Relaxed structures: Ti2SiMoC4

In Ti2SiMoC4, every Ti atom was replaced by V, Cr or Mn. Each began in the structure of Ti2SiMoC4, and the atoms and the lattice relaxed within its symmetry.

Ti2SiMoC4 (P3m1), relaxed in mBEEF (VASP):
{"group": "P3m1", "cell": {"a": 3.222, "c": 10.855}, "sites": [["C", "1a", 0, 0, 0.0141], ["C", "1a", 0, 0, 0.4989], ["C", "1b", "1/3", "2/3", 0.2407], ["C", "1c", "2/3", "1/3", 0.7532], ["Mo", "1a", 0, 0, 0.6819], ["Si", "1a", 0, 0, 0.1889], ["Ti", "1b", "1/3", "2/3", 0.4312], ["Ti", "1c", "2/3", "1/3", 0.9432]]}

V2SiMoC4 (P3m1), relaxed in PBEsol (our DFT code):
{"group": "P3m1", "cell": {"a": 3.133, "c": 10.648}, "sites": [["C", "1a", 0, 0, 0.0114], ["C", "1a", 0, 0, 0.4908], ["C", "1b", "1/3", "2/3", 0.2447], ["C", "1c", "2/3", "1/3", 0.7606], ["Mo", "1a", 0, 0, 0.6809], ["Si", "1a", 0, 0, 0.1923], ["V", "1b", "1/3", "2/3", 0.4336], ["V", "1c", "2/3", "1/3", 0.9376]]}

V2SiMoC4 (P3m1), relaxed in mBEEF (VASP):
{"group": "P3m1", "cell": {"a": 3.141, "c": 10.731}, "sites": [["C", "1a", 0, 0, 0.0137], ["C", "1a", 0, 0, 0.4906], ["C", "1b", "1/3", "2/3", 0.2429], ["C", "1c", "2/3", "1/3", 0.7617], ["Mo", "1a", 0, 0, 0.6796], ["Si", "1a", 0, 0, 0.1921], ["V", "1b", "1/3", "2/3", 0.4323], ["V", "1c", "2/3", "1/3", 0.9391]]}

V2SiMoC4 (P3m1), relaxed in HSE06 (our DFT code):
{"group": "P3m1", "cell": {"a": 3.114, "c": 10.723}, "sites": [["C", "1a", 0, 0, 0.0136], ["C", "1a", 0, 0, 0.4871], ["C", "1b", "1/3", "2/3", 0.2451], ["C", "1c", "2/3", "1/3", 0.7649], ["Mo", "1a", 0, 0, 0.6777], ["Si", "1a", 0, 0, 0.1925], ["V", "1b", "1/3", "2/3", 0.4328], ["V", "1c", "2/3", "1/3", 0.9384]]}

Cr2SiMoC4 (P3m1), spin-polarized, relaxed in PBEsol (our DFT code):
{"group": "P3m1", "cell": {"a": 3.074, "c": 10.718}, "sites": [["C", "1a", 0, 0, 0.0124], ["C", "1a", 0, 0, 0.489], ["C", "1b", "1/3", "2/3", 0.2445], ["C", "1c", "2/3", "1/3", 0.7675], ["Cr", "1b", "1/3", "2/3", 0.4294], ["Cr", "1c", "2/3", "1/3", 0.9395], ["Mo", "1a", 0, 0, 0.6781], ["Si", "1a", 0, 0, 0.1916]]}

Cr2SiMoC4 (P3m1), spin-polarized, relaxed in mBEEF (VASP):
{"group": "P3m1", "cell": {"a": 3.141, "c": 10.746}, "sites": [["C", "1a", 0, 0, 0.0111], ["C", "1a", 0, 0, 0.4946], ["C", "1b", "1/3", "2/3", 0.2408], ["C", "1c", "2/3", "1/3", 0.7612], ["Cr", "1b", "1/3", "2/3", 0.43], ["Cr", "1c", "2/3", "1/3", 0.9435], ["Mo", "1a", 0, 0, 0.6801], ["Si", "1a", 0, 0, 0.1906]]}

Cr2SiMoC4 (P3m1), spin-polarized, relaxed in HSE06 (our DFT code) (doubtful):
{"group": "P3m1", "cell": {"a": 3.166, "c": 10.701}, "sites": [["C", "1a", 0, 0, 0.0085], ["C", "1a", 0, 0, 0.4989], ["C", "1b", "1/3", "2/3", 0.2401], ["C", "1c", "2/3", "1/3", 0.7576], ["Cr", "1b", "1/3", "2/3", 0.4306], ["Cr", "1c", "2/3", "1/3", 0.9448], ["Mo", "1a", 0, 0, 0.6818], ["Si", "1a", 0, 0, 0.1897]]}

Mn2SiMoC4 (P3m1), spin-polarized, relaxed in PBEsol (our DFT code):
{"group": "P3m1", "cell": {"a": 3.057, "c": 10.661}, "sites": [["C", "1a", 0, 0, 0.0125], ["C", "1a", 0, 0, 0.4849], ["C", "1b", "1/3", "2/3", 0.2461], ["C", "1c", "2/3", "1/3", 0.7692], ["Mn", "1b", "1/3", "2/3", 0.4303], ["Mn", "1c", "2/3", "1/3", 0.9406], ["Mo", "1a", 0, 0, 0.6761], ["Si", "1a", 0, 0, 0.1923]]}

Mn2SiMoC4 (P3m1), spin-polarized, relaxed in mBEEF (VASP):
{"group": "P3m1", "cell": {"a": 3.154, "c": 10.639}, "sites": [["C", "1a", 0, 0, 0.0143], ["C", "1a", 0, 0, 0.4904], ["C", "1b", "1/3", "2/3", 0.2438], ["C", "1c", "2/3", "1/3", 0.7563], ["Mn", "1b", "1/3", "2/3", 0.4338], ["Mn", "1c", "2/3", "1/3", 0.9424], ["Mo", "1a", 0, 0, 0.6779], ["Si", "1a", 0, 0, 0.1933]]}

Mn2SiMoC4 (P3m1), spin-polarized, relaxed in HSE06 (our DFT code):
{"group": "P3m1", "cell": {"a": 3.162, "c": 10.778}, "sites": [["C", "1a", 0, 0, 0.0194], ["C", "1a", 0, 0, 0.4919], ["C", "1b", "1/3", "2/3", 0.2449], ["C", "1c", "2/3", "1/3", 0.75], ["Mn", "1b", "1/3", "2/3", 0.4322], ["Mn", "1c", "2/3", "1/3", 0.9431], ["Mo", "1a", 0, 0, 0.6756], ["Si", "1a", 0, 0, 0.195]]}

Cr2SiMoC4 (P3m1), held on the lattice of Ti2SiMoC4, spin-polarized, relaxed in r2SCAN (our DFT code):
{"group": "P3m1", "cell": {"a": 3.233, "c": 10.876}, "sites": [["C", "1a", 0, 0, 0.0084], ["C", "1a", 0, 0, 0.4964], ["C", "1b", "1/3", "2/3", 0.2414], ["C", "1c", "2/3", "1/3", 0.7582], ["Cr", "1b", "1/3", "2/3", 0.4326], ["Cr", "1c", "2/3", "1/3", 0.9429], ["Mo", "1a", 0, 0, 0.6819], ["Si", "1a", 0, 0, 0.1902]]}

Cr2SiMoC4 (P3m1), held on the lattice of Ti2SiMoC4, spin-polarized, relaxed in PBEsol (our DFT code):
{"group": "P3m1", "cell": {"a": 3.214, "c": 10.838}, "sites": [["C", "1a", 0, 0, 0.007], ["C", "1a", 0, 0, 0.4939], ["C", "1b", "1/3", "2/3", 0.244], ["C", "1c", "2/3", "1/3", 0.7601], ["Cr", "1b", "1/3", "2/3", 0.4337], ["Cr", "1c", "2/3", "1/3", 0.9399], ["Mo", "1a", 0, 0, 0.6821], ["Si", "1a", 0, 0, 0.1913]]}

Cr2SiMoC4 (P3m1), held on the lattice of Ti2SiMoC4, spin-polarized, relaxed in mBEEF (VASP):
{"group": "P3m1", "cell": {"a": 3.222, "c": 10.858}, "sites": [["C", "1a", 0, 0, 0.0092], ["C", "1a", 0, 0, 0.4986], ["C", "1b", "1/3", "2/3", 0.2401], ["C", "1c", "2/3", "1/3", 0.7569], ["Cr", "1b", "1/3", "2/3", 0.4313], ["Cr", "1c", "2/3", "1/3", 0.9448], ["Mo", "1a", 0, 0, 0.682], ["Si", "1a", 0, 0, 0.1892]]}

Cr2SiMoC4 (P3m1), held on the lattice of Ti2SiMoC4, spin-polarized, relaxed in HSE06 (our DFT code):
{"group": "P3m1", "cell": {"a": 3.219, "c": 10.825}, "sites": [["C", "1a", 0, 0, 0.0076], ["C", "1a", 0, 0, 0.5015], ["C", "1b", "1/3", "2/3", 0.2399], ["C", "1c", "2/3", "1/3", 0.7554], ["Cr", "1b", "1/3", "2/3", 0.4316], ["Cr", "1c", "2/3", "1/3", 0.9447], ["Mo", "1a", 0, 0, 0.6824], ["Si", "1a", 0, 0, 0.189]]}
